Relaxed structures: BaNi3

Films of BaNi3 were cut with (10-10) or (11-20) faces. Each has the bulk's composition, and bare surfaces. The in-plane lattice was held at the bulk's, and all atoms relaxed.

The (10-10) surface of BaNi3 (R-3m), 11.7 Å film, relaxed in r2SCAN:
40
Lattice="4.0847 0 0 0 15.9368 0 0 0 23.5578" pbc="T T F"
Ba 2.042 10.63 6.354
Ni 2.042 2.776 6.642
Ni 2.042 7.86 6.637
Ni 2.042 13.373 6.605
Ba 0 5.354 7.339
Ni 0 2.534 7.714
Ni 0 8.264 7.707
Ni 0 13.074 7.689
Ba 2.042 0.014 8.373
Ni 2.042 2.934 8.891
Ni 2.042 8.049 8.891
Ni 2.042 12.999 8.862
Ni 0 2.691 10.045
Ni 0 7.726 10.044
Ba 0 10.614 10.006
Ni 0 13.514 10.004
Ni 2.042 2.454 11.189
Ba 2.042 5.304 11.248
Ni 2.042 8.164 11.223
Ni 2.042 13.274 11.178
Ba 0 0.009 12.31
Ni 0 13.085 12.334
Ni 0 2.859 12.369
Ni 0 7.975 12.38
Ni 2.042 2.621 13.513
Ni 2.042 13.523 13.514
Ni 2.042 7.735 13.554
Ba 2.042 10.635 13.552
Ni 0 2.378 14.667
Ni 0 8.25 14.695
Ni 0 13.2 14.667
Ba 0 5.299 15.184
Ni 2.042 2.778 15.844
Ni 2.042 8.175 15.868
Ni 2.042 12.985 15.851
Ba 2.042 15.895 16.219
Ni 0 2.537 16.916
Ni 0 13.389 16.921
Ni 0 7.876 16.952
Ba 0 10.619 17.204

The (10-10) surface of BaNi3 (R-3m), 11.7 Å film, relaxed in PBEsol:
40
Lattice="4.0637 0 0 0 15.6668 0 0 0 23.5578" pbc="T T F"
Ba 2.032 10.454 6.432
Ni 2.032 7.702 6.639
Ni 2.032 13.173 6.628
Ni 2.032 2.734 6.656
Ba 0 5.262 7.42
Ni 0 2.47 7.721
Ni 0 8.139 7.71
Ni 0 12.852 7.71
Ba 2.032 0.013 8.445
Ni 2.032 2.901 8.901
Ni 2.032 7.925 8.889
Ni 2.032 12.764 8.881
Ni 0 2.65 10.048
Ni 0 7.576 10.039
Ba 0 10.435 10.029
Ni 0 13.303 10.016
Ni 2.032 2.394 11.191
Ba 2.032 5.215 11.25
Ni 2.032 8.04 11.216
Ni 2.032 13.05 11.19
Ba 0 0.007 12.308
Ni 0 12.849 12.342
Ni 0 2.829 12.367
Ni 0 7.84 12.368
Ni 2.032 2.572 13.51
Ni 2.032 7.586 13.542
Ba 2.032 10.454 13.529
Ni 2.032 13.313 13.519
Ni 0 2.321 14.657
Ni 0 8.125 14.677
Ni 0 12.964 14.668
Ba 0 5.21 15.113
Ni 2.032 2.752 15.837
Ni 2.032 8.037 15.848
Ni 2.032 12.75 15.847
Ba 2.032 15.627 16.138
Ni 0 2.488 16.902
Ni 0 7.716 16.93
Ni 0 13.187 16.919
Ba 0 10.435 17.126

The (10-10) surface of BaNi3 (R-3m), 11.7 Å film, relaxed in r2SCAN+rVV10:
40
Lattice="4.0672 0 0 0 15.8219 0 0 0 23.5578" pbc="T T F"
Ba 2.034 10.562 6.38
Ni 2.034 7.798 6.643
Ni 2.034 13.304 6.621
Ni 2.034 2.74 6.652
Ba 0 5.314 7.379
Ni 0 2.502 7.725
Ni 0 8.213 7.716
Ni 0 12.986 7.703
Ba 2.034 0.011 8.428
Ni 2.034 2.923 8.898
Ni 2.034 7.991 8.895
Ni 2.034 12.896 8.873
Ni 0 2.673 10.049
Ni 0 7.659 10.045
Ba 0 10.536 10.021
Ni 0 13.425 10.011
Ni 2.034 2.426 11.19
Ba 2.034 5.266 11.246
Ni 2.034 8.111 11.222
Ni 2.034 13.182 11.182
Ba 0 0.008 12.312
Ni 0 12.985 12.336
Ni 0 2.848 12.368
Ni 0 7.914 12.376
Ni 2.034 2.601 13.509
Ni 2.034 7.671 13.546
Ba 2.034 10.56 13.537
Ni 2.034 13.437 13.513
Ni 0 2.351 14.66
Ni 0 8.2 14.685
Ni 0 13.105 14.663
Ba 0 5.263 15.13
Ni 2.034 2.772 15.833
Ni 2.034 12.883 15.842
Ni 2.034 8.11 15.855
Ba 2.034 15.782 16.179
Ni 0 2.534 16.906
Ni 0 7.792 16.936
Ni 0 13.298 16.914
Ba 0 10.534 17.178

The (11-20) surface of BaNi3 (R-3m), 12.2 Å film, relaxed in r2SCAN:
24
Lattice="7.1038 -0.0421 0 -2.3753 5.3047 0 0 0 23.1592" pbc="T T F"
Ba 2.364 2.631 6
Ni 4.463 0.739 6.58
Ni -1.188 2.652 6.592
Ni 0.265 4.524 6.58
Ba 0 0 8.285
Ni 3.552 -0.021 8.563
Ni 4.929 1.902 8.556
Ni -0.2 3.361 8.556
Ba 2.364 2.631 10.51
Ni 4.503 0.717 10.569
Ni -1.188 2.652 10.562
Ni 0.225 4.545 10.569
Ba 0 0 12.649
Ni 3.552 -0.021 12.597
Ni 4.965 1.872 12.59
Ni -0.236 3.391 12.59
Ni 4.539 0.687 14.603
Ni -1.188 2.652 14.596
Ni 0.189 4.575 14.603
Ba 2.364 2.631 14.874
Ni 3.552 -0.021 16.567
Ni 5.005 1.85 16.58
Ni -0.276 3.412 16.58
Ba 0 0 17.159

The (11-20) surface of BaNi3 (R-3m), 12.2 Å film, relaxed in PBEsol:
24
Lattice="7.0207 0 0 -2.3165 5.2355 0 0 0 23.1592" pbc="T T F"
Ba 2.352 2.618 6.126
Ni 4.436 0.738 6.588
Ni -1.158 2.618 6.602
Ni 0.268 4.497 6.588
Ba 0 0 8.34
Ni 3.51 0 8.569
Ni 4.87 1.923 8.563
Ni -0.165 3.313 8.563
Ba 2.352 2.618 10.534
Ni 4.464 0.727 10.571
Ni -1.158 2.618 10.565
Ni 0.24 4.509 10.571
Ba 0 0 12.625
Ni 3.51 0 12.594
Ni 4.909 1.891 12.588
Ni -0.204 3.344 12.588
Ni 4.503 0.695 14.596
Ni -1.158 2.618 14.59
Ni 0.201 4.541 14.596
Ba 2.352 2.618 14.82
Ni 3.51 0 16.557
Ni 4.937 1.879 16.571
Ni -0.232 3.356 16.571
Ba 0 0 17.033

The (11-20) surface of BaNi3 (R-3m), 12.2 Å film, relaxed in r2SCAN+rVV10:
24
Lattice="7.0619 -0.0316 0 -2.3536 5.2716 0 0 0 23.1592" pbc="T T F"
Ba 2.354 2.62 6.036
Ni 4.449 0.732 6.592
Ni -1.177 2.636 6.604
Ni 0.259 4.508 6.592
Ba 0 0 8.322
Ni 3.531 -0.016 8.571
Ni 4.896 1.905 8.564
Ni -0.187 3.335 8.564
Ba 2.354 2.62 10.519
Ni 4.484 0.714 10.572
Ni -1.177 2.636 10.565
Ni 0.224 4.526 10.572
Ba 0 0 12.64
Ni 3.531 -0.016 12.594
Ni 4.932 1.874 12.587
Ni -0.224 3.366 12.587
Ni 4.52 0.684 14.595
Ni -1.177 2.636 14.588
Ni 0.188 4.556 14.595
Ba 2.354 2.62 14.838
Ni 3.531 -0.016 16.556
Ni 4.967 1.857 16.567
Ni -0.259 3.383 16.567
Ba 0 0 17.123
